Relaxed structures: Pt2PdTeSe5

In Pt2PdTeSe5, every Pd atom was replaced by Ti, V, Zr or Mo. Each began in the structure of Pt2PdTeSe5, and the atoms and the lattice relaxed within its symmetry.

Pt2PdTeSe5 (Cm), relaxed in PBEsol (our DFT code):
{"group": "Cm", "cell": {"a": 6.595, "b": 11.43, "c": 4.884, "beta": 90.18}, "sites": [["Pd", "2a", 0.0038, 0, 0.0047], ["Pt", "4b", 0.4981, 0.1686, 0.003], ["Se", "2a", 0.3429, 0, 0.2619], ["Se", "4b", 0.1665, 0.1677, 0.7471], ["Se", "4b", 0.3297, 0.3349, 0.2608], ["Te", "2a", 0.1648, 0.5, 0.7116]]}

Pt2PdTeSe5 (Cm), relaxed in WC (GPAW):
{"group": "Cm", "cell": {"a": 6.603, "b": 11.445, "c": 4.873, "beta": 90.17}, "sites": [["Pd", "2a", 0.0036, 0, 0.0043], ["Pt", "4b", 0.4982, 0.1684, 0.0027], ["Se", "2a", 0.3425, 0, 0.264], ["Se", "4b", 0.1666, 0.1678, 0.7442], ["Se", "4b", 0.3297, 0.3348, 0.2632], ["Te", "2a", 0.165, 0.5, 0.7117]]}

Pt2PdTeSe5 (Cm), relaxed in optPBE-vdW (VASP):
{"group": "Cm", "cell": {"a": 6.701, "b": 11.586, "c": 5.184, "beta": 90.49}, "sites": [["Pd", "2a", 0.0032, 0, 0.0046], ["Pt", "4b", 0.4983, 0.1684, 0.0023], ["Se", "2a", 0.3454, 0, 0.2565], ["Se", "4b", 0.1657, 0.1674, 0.755], ["Se", "4b", 0.3306, 0.3347, 0.2525], ["Te", "2a", 0.1624, 0.5, 0.7193]]}

Pt2PdTeSe5 (Cm), relaxed in r2SCAN (our DFT code) (doubtful: it relaxed to a cell whose proportions differ from the given one's by over 8%):
{"group": "Cm", "cell": {"a": 6.603, "b": 11.385, "c": 5.283, "beta": 90.86}, "sites": [["Pd", "2a", 0.0031, 0, 0.005], ["Pt", "4b", 0.4981, 0.1686, 0.002], ["Se", "2a", 0.3476, 0, 0.2505], ["Se", "4b", 0.1643, 0.167, 0.763], ["Se", "4b", 0.3316, 0.3349, 0.2439], ["Te", "2a", 0.1613, 0.5, 0.7266]]}

Pt2PdTeSe5 (Cm), relaxed in HSE06 (our DFT code) (doubtful: it relaxed to a cell whose proportions differ from the given one's by over 8%):
{"group": "Cm", "cell": {"a": 6.609, "b": 11.291, "c": 5.275, "beta": 91.92}, "sites": [["Pd", "2a", 0.4976, 0.5, 0.9939], ["Pt", "4b", 0.0022, 0.331, 0.9983], ["Se", "2a", 0.144, 0.5, 0.7445], ["Se", "4b", 0.1655, 0.1644, 0.7616], ["Se", "4b", 0.3391, 0.3342, 0.2329], ["Te", "2a", 0.3448, 0, 0.2761]]}

Pt2PdTeSe5 (Cm), relaxed in HSEsol (our DFT code):
{"group": "Cm", "cell": {"a": 6.574, "b": 11.275, "c": 4.996, "beta": 91.21}, "sites": [["Pd", "2a", 0.4976, 0.5, 0.9937], ["Pt", "4b", 0.002, 0.331, 0.998], ["Se", "2a", 0.1463, 0.5, 0.7347], ["Se", "4b", 0.1667, 0.1644, 0.7509], ["Se", "4b", 0.3372, 0.3344, 0.2429], ["Te", "2a", 0.3444, 0, 0.2878]]}

Pt2TiTeSe5 (Cm), relaxed in optPBE-vdW (VASP) (doubtful: it relaxed to a cell whose proportions differ from the given one's by over 8%):
{"group": "Cm", "cell": {"a": 6.386, "b": 11.213, "c": 6.145, "beta": 94.78}, "sites": [["Pt", "4b", 0.4844, 0.1661, 0.9989], ["Se", "2a", 0.3318, 0, 0.7333], ["Se", "4b", 0.1731, 0.1736, 0.2389], ["Se", "4b", 0.3058, 0.3398, 0.7775], ["Te", "2a", 0.1872, 0.5, 0.2468], ["Ti", "2a", 0.0545, 0, 0.9892]]}

Pt2TiTeSe5 (Cm), relaxed in WC (SIESTA):
{"group": "Cm", "cell": {"a": 6.317, "b": 11.186, "c": 5.566, "beta": 93.85}, "sites": [["Pt", "4b", 0.0193, 0.3359, 0.003], ["Se", "2a", 0.169, 0.5, 0.2989], ["Se", "4b", 0.1881, 0.1575, 0.2393], ["Se", "4b", 0.3349, 0.3251, 0.7386], ["Te", "2a", 0.3081, 0, 0.7333], ["Ti", "2a", 0.4383, 0.5, 0.0059]]}

Pt2VTeSe5 (Cm), spin-polarized, relaxed in optPBE-vdW (VASP) (doubtful: it relaxed to a cell whose proportions differ from the given one's by over 8%):
{"group": "Cm", "cell": {"a": 6.316, "b": 11.259, "c": 5.915, "beta": 93.19}, "sites": [["Pt", "4b", 0.4821, 0.1643, 0.9992], ["Se", "2a", 0.3267, 0, 0.7207], ["Se", "4b", 0.1593, 0.1711, 0.2426], ["Se", "4b", 0.3174, 0.342, 0.7765], ["Te", "2a", 0.1911, 0.5, 0.2494], ["V", "2a", 0.0645, 0, 0.9934]]}

Pt2VTeSe5 (Cm), spin-polarized, relaxed in WC (SIESTA):
{"group": "Cm", "cell": {"a": 6.249, "b": 11.167, "c": 5.482, "beta": 92.74}, "sites": [["Pt", "4b", 0.021, 0.3374, 0.0027], ["Se", "2a", 0.1735, 0.5, 0.3047], ["Se", "4b", 0.1788, 0.156, 0.2379], ["Se", "4b", 0.3446, 0.328, 0.7379], ["Te", "2a", 0.3042, 0, 0.7334], ["V", "2a", 0.4335, 0.5, 0.0049]]}

Pt2ZrTeSe5 (Cm), relaxed in PBEsol (our DFT code):
{"group": "Cm", "cell": {"a": 6.307, "b": 11.044, "c": 6.448, "beta": 107.41}, "sites": [["Pt", "4b", 0.4796, 0.1664, 0.9974], ["Se", "2a", 0.2935, 0, 0.7292], ["Se", "4b", 0.236, 0.1846, 0.2449], ["Se", "4b", 0.2433, 0.3337, 0.7728], ["Te", "2a", 0.229, 0.5, 0.2484], ["Zr", "2a", 0.0596, 0, 0.9922]]}

Pt2ZrTeSe5 (Cm), relaxed in optPBE-vdW (VASP):
{"group": "Cm", "cell": {"a": 6.444, "b": 11.251, "c": 6.668, "beta": 107.68}, "sites": [["Pt", "4b", 0.0169, 0.3331, 0.0015], ["Se", "2a", 0.2114, 0.5, 0.2643], ["Se", "4b", 0.2562, 0.167, 0.2249], ["Se", "4b", 0.2624, 0.318, 0.7597], ["Te", "2a", 0.2704, 0, 0.7531], ["Zr", "2a", 0.4472, 0.5, 0.0104]]}

Pt2ZrTeSe5 (Cm), relaxed in r2SCAN (our DFT code):
{"group": "Cm", "cell": {"a": 6.403, "b": 11.141, "c": 6.804, "beta": 107.35}, "sites": [["Pt", "4b", 0.4851, 0.1675, 0.9991], ["Se", "2a", 0.2932, 0, 0.7489], ["Se", "4b", 0.2375, 0.1819, 0.2296], ["Se", "4b", 0.2443, 0.3312, 0.783], ["Te", "2a", 0.2255, 0.5, 0.2396], ["Zr", "2a", 0.0475, 0, 0.9879]]}

Pt2ZrTeSe5 (Cm), relaxed in HSE06 (our DFT code) (doubtful: it relaxed to a cell whose proportions differ from the given one's by over 8%):
{"group": "Cm", "cell": {"a": 6.376, "b": 11.074, "c": 7.257, "beta": 106.19}, "sites": [["Pt", "4b", 0.0146, 0.3322, 0.0009], ["Se", "2a", 0.2007, 0.5, 0.2322], ["Se", "4b", 0.2518, 0.1689, 0.2013], ["Se", "4b", 0.2669, 0.3178, 0.787], ["Te", "2a", 0.2796, 0, 0.7784], ["Zr", "2a", 0.453, 0.5, 0.011]]}

Pt2ZrTeSe5 (Cm), relaxed in HSEsol (our DFT code):
{"group": "Cm", "cell": {"a": 6.306, "b": 10.975, "c": 6.647, "beta": 107.35}, "sites": [["Pt", "4b", 0.0165, 0.3326, 0.0016], ["Se", "2a", 0.2062, 0.5, 0.2564], ["Se", "4b", 0.2574, 0.1683, 0.2203], ["Se", "4b", 0.2619, 0.3167, 0.7656], ["Te", "2a", 0.273, 0, 0.7584], ["Zr", "2a", 0.4493, 0.5, 0.0103]]}

Pt2ZrTeSe5 (Cm), relaxed in WC (SIESTA):
{"group": "Cm", "cell": {"a": 6.328, "b": 11.092, "c": 6.388, "beta": 107.69}, "sites": [["Pt", "4b", 0.4811, 0.1663, 0.9971], ["Se", "2a", 0.286, 0, 0.7216], ["Se", "4b", 0.2383, 0.1831, 0.2525], ["Se", "4b", 0.2434, 0.3339, 0.7641], ["Te", "2a", 0.2333, 0.5, 0.259], ["Zr", "2a", 0.0551, 0, 0.992]]}

Pt2MoTeSe5 (Cm), relaxed in WC (GPAW):
{"group": "Cm", "cell": {"a": 6.194, "b": 11.241, "c": 5.453, "beta": 93.31}, "sites": [["Mo", "2a", 0.0775, 0, 0.9937], ["Pt", "4b", 0.4747, 0.1578, 0.9994], ["Se", "2a", 0.3272, 0, 0.6762], ["Se", "4b", 0.1564, 0.1713, 0.262], ["Se", "4b", 0.3178, 0.3409, 0.7706], ["Te", "2a", 0.1975, 0.5, 0.2662]]}

Pt2MoTeSe5 (Cm), relaxed in optPBE-vdW (VASP):
{"group": "Cm", "cell": {"a": 6.279, "b": 11.355, "c": 6.009, "beta": 93.37}, "sites": [["Mo", "2a", 0.4223, 0.5, 0.0038], ["Pt", "4b", 0.0214, 0.3393, 0.0001], ["Se", "2a", 0.1756, 0.5, 0.2958], ["Se", "4b", 0.1842, 0.1609, 0.2174], ["Se", "4b", 0.3411, 0.3302, 0.7564], ["Te", "2a", 0.3086, 0, 0.7525]]}

Pt2MoTeSe5 (Cm), relaxed in r2SCAN (our DFT code) (doubtful: it relaxed to a cell whose proportions differ from the given one's by over 8%):
{"group": "Cm", "cell": {"a": 6.199, "b": 11.204, "c": 6.332, "beta": 95.73}, "sites": [["Mo", "2a", 0.0761, 0, 0.9954], ["Pt", "4b", 0.4797, 0.162, 0.0004], ["Se", "2a", 0.3186, 0, 0.7264], ["Se", "4b", 0.169, 0.1713, 0.2262], ["Se", "4b", 0.3056, 0.3377, 0.7945], ["Te", "2a", 0.1966, 0.5, 0.2361]]}

Pt2TiTeSe5 (Cm), held on the lattice of Pt2PdTeSe5, relaxed in PBEsol (our DFT code):
{"group": "Cm", "cell": {"a": 6.595, "b": 11.431, "c": 4.887, "beta": 90.16}, "sites": [["Pt", "4b", 0.4813, 0.1651, 0.0027], ["Se", "2a", 0.3453, 0, 0.3103], ["Se", "4b", 0.151, 0.176, 0.7255], ["Se", "4b", 0.3226, 0.3437, 0.2485], ["Te", "2a", 0.1848, 0.5, 0.7348], ["Ti", "2a", 0.0599, 0, 0.0016]]}

Pt2TiTeSe5 (Cm), held on the lattice of Pt2PdTeSe5, relaxed in optPBE-vdW (VASP):
{"group": "Cm", "cell": {"a": 6.702, "b": 11.586, "c": 5.184, "beta": 90.51}, "sites": [["Pt", "4b", 0.4862, 0.1666, 0.0008], ["Se", "2a", 0.3465, 0, 0.2907], ["Se", "4b", 0.1529, 0.1725, 0.7347], ["Se", "4b", 0.324, 0.3419, 0.2456], ["Te", "2a", 0.1776, 0.5, 0.7381], ["Ti", "2a", 0.0497, 0, 0.0089]]}

Pt2TiTeSe5 (Cm), held on the lattice of Pt2PdTeSe5, relaxed in r2SCAN (our DFT code) (doubtful: it relaxed to a cell whose proportions differ from the given one's by over 8%):
{"group": "Cm", "cell": {"a": 6.604, "b": 11.386, "c": 5.283, "beta": 90.88}, "sites": [["Pt", "4b", 0.4882, 0.1675, 0.0006], ["Se", "2a", 0.3502, 0, 0.2774], ["Se", "4b", 0.1545, 0.1726, 0.7425], ["Se", "4b", 0.3243, 0.34, 0.2418], ["Te", "2a", 0.1719, 0.5, 0.7415], ["Ti", "2a", 0.044, 0, 0.0113]]}

Pt2TiTeSe5 (Cm), held on the lattice of Pt2PdTeSe5, relaxed in HSE06 (our DFT code) (doubtful: it relaxed to a cell whose proportions differ from the given one's by over 8%):
{"group": "Cm", "cell": {"a": 6.625, "b": 11.295, "c": 5.23, "beta": 92.03}, "sites": [["Pt", "4b", 0.0095, 0.3313, 0.9998], ["Se", "2a", 0.146, 0.5, 0.7308], ["Se", "4b", 0.1735, 0.1607, 0.7553], ["Se", "4b", 0.3472, 0.3283, 0.2578], ["Te", "2a", 0.3306, 0, 0.2583], ["Ti", "2a", 0.4629, 0.5, 0.9852]]}

Pt2TiTeSe5 (Cm), held on the lattice of Pt2PdTeSe5, relaxed in HSEsol (our DFT code):
{"group": "Cm", "cell": {"a": 6.569, "b": 11.278, "c": 5.004, "beta": 91.05}, "sites": [["Pt", "4b", 0.4871, 0.1674, 0.0013], ["Se", "2a", 0.3488, 0, 0.2903], ["Se", "4b", 0.1521, 0.1735, 0.7312], ["Se", "4b", 0.3245, 0.3413, 0.248], ["Te", "2a", 0.177, 0.5, 0.7392], ["Ti", "2a", 0.0467, 0, 0.0094]]}

Pt2TiTeSe5 (Cm), held on the lattice of Pt2PdTeSe5, relaxed in WC (SIESTA):
{"group": "Cm", "cell": {"a": 6.607, "b": 11.456, "c": 4.998, "beta": 90.25}, "sites": [["Pt", "4b", 0.4818, 0.1655, 0.0032], ["Se", "2a", 0.3437, 0, 0.3082], ["Se", "4b", 0.1508, 0.1749, 0.7239], ["Se", "4b", 0.3242, 0.3435, 0.2508], ["Te", "2a", 0.1843, 0.5, 0.7336], ["Ti", "2a", 0.0582, 0, 0.0024]]}
